Relaxed structures: Mg2GeO4

Hydrostatic pressure was applied to Mg2GeO4. The atoms and the lattice relaxed at each pressure.

Mg2GeO4 (Imma), relaxed in r2SCAN:
{"group": "Imma", "cell": {"a": 5.818, "b": 11.763, "c": 8.383}, "sites": [["Ge", "8h", 0, 0.117, 0.6187], ["Mg", "4a", 0, 0, 0], ["Mg", "4e", 0, 0.25, 0.9777], ["Mg", "8g", 0.25, 0.1305, 0.25], ["O", "4e", 0, 0.25, 0.2213], ["O", "4e", 0, 0.25, 0.7298], ["O", "8h", 0, 0.0001, 0.75], ["O", "16j", 0.2492, 0.1231, 0.9973]]}

Mg2GeO4 (Imma), relaxed in r2SCAN+SOC:
{"group": "Imma", "cell": {"a": 5.818, "b": 11.763, "c": 8.383}, "sites": [["Ge", "8h", 0, 0.117, 0.6187], ["Mg", "4a", 0, 0, 0], ["Mg", "4e", 0, 0.25, 0.9777], ["Mg", "8g", 0.25, 0.1305, 0.25], ["O", "4e", 0, 0.25, 0.2213], ["O", "4e", 0, 0.25, 0.7298], ["O", "8h", 0, 0.0001, 0.75], ["O", "16j", 0.2492, 0.1231, 0.9973]]}

Mg2GeO4 (Imma), at 4 GPa, relaxed in r2SCAN:
{"group": "Imma", "cell": {"a": 5.777, "b": 11.68, "c": 8.303}, "sites": [["Ge", "8h", 0, 0.117, 0.619], ["Mg", "4a", 0, 0, 0], ["Mg", "4e", 0, 0.25, 0.9785], ["Mg", "8g", 0.25, 0.1306, 0.25], ["O", "4e", 0, 0.25, 0.2229], ["O", "4e", 0, 0.25, 0.7313], ["O", "8h", 0, 0.0004, 0.2495], ["O", "16j", 0.2485, 0.1232, 0.9976]]}

Mg2GeO4 (Imma), at 4 GPa, relaxed in PBEsol:
{"group": "Imma", "cell": {"a": 5.786, "b": 11.7, "c": 8.324}, "sites": [["Ge", "8h", 0, 0.1167, 0.6188], ["Mg", "4a", 0, 0, 0], ["Mg", "4e", 0, 0.25, 0.9779], ["Mg", "8g", 0.25, 0.1306, 0.25], ["O", "4e", 0, 0.25, 0.2224], ["O", "4e", 0, 0.25, 0.7317], ["O", "8h", 0, 0.0008, 0.2491], ["O", "16j", 0.2479, 0.1232, 0.9982]]}

Mg2GeO4 (Imma), at 4 GPa, relaxed in r2SCAN+SOC:
{"group": "Imma", "cell": {"a": 5.777, "b": 11.681, "c": 8.303}, "sites": [["Ge", "8h", 0, 0.117, 0.619], ["Mg", "4a", 0, 0, 0], ["Mg", "4e", 0, 0.25, 0.9785], ["Mg", "8g", 0.25, 0.1306, 0.25], ["O", "4e", 0, 0.25, 0.2229], ["O", "4e", 0, 0.25, 0.7313], ["O", "8h", 0, 0.0005, 0.2495], ["O", "16j", 0.2485, 0.1232, 0.9976]]}

Mg2GeO4 (Imma), at 8 GPa, relaxed in r2SCAN:
{"group": "Imma", "cell": {"a": 5.739, "b": 11.606, "c": 8.232}, "sites": [["Ge", "8h", 0, 0.117, 0.6193], ["Mg", "4a", 0, 0, 0], ["Mg", "4e", 0, 0.25, 0.9793], ["Mg", "8g", 0.25, 0.1306, 0.25], ["O", "4e", 0, 0.25, 0.2245], ["O", "4e", 0, 0.25, 0.7326], ["O", "8h", 0, 0.001, 0.2492], ["O", "16j", 0.2478, 0.1233, 0.9978]]}

Mg2GeO4 (Imma), at 8 GPa, relaxed in PBEsol:
{"group": "Imma", "cell": {"a": 5.747, "b": 11.621, "c": 8.25}, "sites": [["Ge", "8h", 0, 0.1167, 0.8809], ["Mg", "4b", 0, 0, 0.5], ["Mg", "4e", 0, 0.25, 0.5212], ["Mg", "8g", 0.25, 0.1306, 0.25], ["O", "4e", 0, 0.25, 0.276], ["O", "4e", 0, 0.25, 0.7669], ["O", "8h", 0, 0.0014, 0.2512], ["O", "16j", 0.2472, 0.1234, 0.5016]]}

Mg2GeO4 (Imma), at 8 GPa, relaxed in r2SCAN+SOC:
{"group": "Imma", "cell": {"a": 5.739, "b": 11.607, "c": 8.232}, "sites": [["Ge", "8h", 0, 0.117, 0.8807], ["Mg", "4b", 0, 0, 0.5], ["Mg", "4e", 0, 0.25, 0.5207], ["Mg", "8g", 0.25, 0.1306, 0.25], ["O", "4e", 0, 0.25, 0.2755], ["O", "4e", 0, 0.25, 0.7674], ["O", "8h", 0, 0.001, 0.2508], ["O", "16j", 0.2478, 0.1233, 0.5022]]}

Mg2GeO4 (Imma), at 12 GPa, relaxed in r2SCAN:
{"group": "Imma", "cell": {"a": 5.704, "b": 11.539, "c": 8.167}, "sites": [["Ge", "8h", 0, 0.117, 0.6195], ["Mg", "4a", 0, 0, 0], ["Mg", "4e", 0, 0.25, 0.9801], ["Mg", "8g", 0.25, 0.1306, 0.25], ["O", "4e", 0, 0.25, 0.226], ["O", "4e", 0, 0.25, 0.7338], ["O", "8h", 0, 0.0015, 0.2489], ["O", "16j", 0.2471, 0.1234, 0.998]]}

Mg2GeO4 (Imma), at 12 GPa, relaxed in PBEsol:
{"group": "Imma", "cell": {"a": 5.71, "b": 11.551, "c": 8.182}, "sites": [["Ge", "8h", 0, 0.1167, 0.6194], ["Mg", "4a", 0, 0, 0], ["Mg", "4e", 0, 0.25, 0.9797], ["Mg", "8g", 0.25, 0.1307, 0.25], ["O", "4e", 0, 0.25, 0.2256], ["O", "4e", 0, 0.25, 0.7343], ["O", "8h", 0, 0.0019, 0.2485], ["O", "16j", 0.2466, 0.1235, 0.9985]]}

Mg2GeO4 (Imma), at 12 GPa, relaxed in r2SCAN+SOC:
{"group": "Imma", "cell": {"a": 5.704, "b": 11.539, "c": 8.167}, "sites": [["Ge", "8h", 0, 0.117, 0.6195], ["Mg", "4a", 0, 0, 0], ["Mg", "4e", 0, 0.25, 0.9801], ["Mg", "8g", 0.25, 0.1306, 0.25], ["O", "4e", 0, 0.25, 0.226], ["O", "4e", 0, 0.25, 0.7338], ["O", "8h", 0, 0.0015, 0.2489], ["O", "16j", 0.2471, 0.1234, 0.998]]}

Mg2GeO4 (Imma), at 16 GPa, relaxed in r2SCAN:
{"group": "Imma", "cell": {"a": 5.673, "b": 11.477, "c": 8.107}, "sites": [["Ge", "8h", 0, 0.117, 0.6198], ["Mg", "4a", 0, 0, 0], ["Mg", "4e", 0, 0.25, 0.9809], ["Mg", "8g", 0.25, 0.1306, 0.25], ["O", "4e", 0, 0.25, 0.2274], ["O", "4e", 0, 0.25, 0.7349], ["O", "8h", 0, 0.0019, 0.2487], ["O", "16j", 0.2466, 0.1235, 0.9981]]}

Mg2GeO4 (Imma), at 16 GPa, relaxed in PBEsol:
{"group": "Imma", "cell": {"a": 5.677, "b": 11.487, "c": 8.119}, "sites": [["Ge", "8h", 0, 0.1168, 0.6196], ["Mg", "4a", 0, 0, 0], ["Mg", "4e", 0, 0.25, 0.9805], ["Mg", "8g", 0.25, 0.1307, 0.25], ["O", "4e", 0, 0.25, 0.2272], ["O", "4e", 0, 0.25, 0.7355], ["O", "8h", 0, 0.0024, 0.2483], ["O", "16j", 0.2459, 0.1236, 0.9986]]}

Mg2GeO4 (Imma), at 16 GPa, relaxed in r2SCAN+SOC:
{"group": "Imma", "cell": {"a": 5.673, "b": 11.477, "c": 8.107}, "sites": [["Ge", "8h", 0, 0.117, 0.8802], ["Mg", "4b", 0, 0, 0.5], ["Mg", "4e", 0, 0.25, 0.5191], ["Mg", "8g", 0.25, 0.1306, 0.25], ["O", "4e", 0, 0.25, 0.2726], ["O", "4e", 0, 0.25, 0.7651], ["O", "8h", 0, 0.0019, 0.2513], ["O", "16j", 0.2466, 0.1235, 0.5019]]}
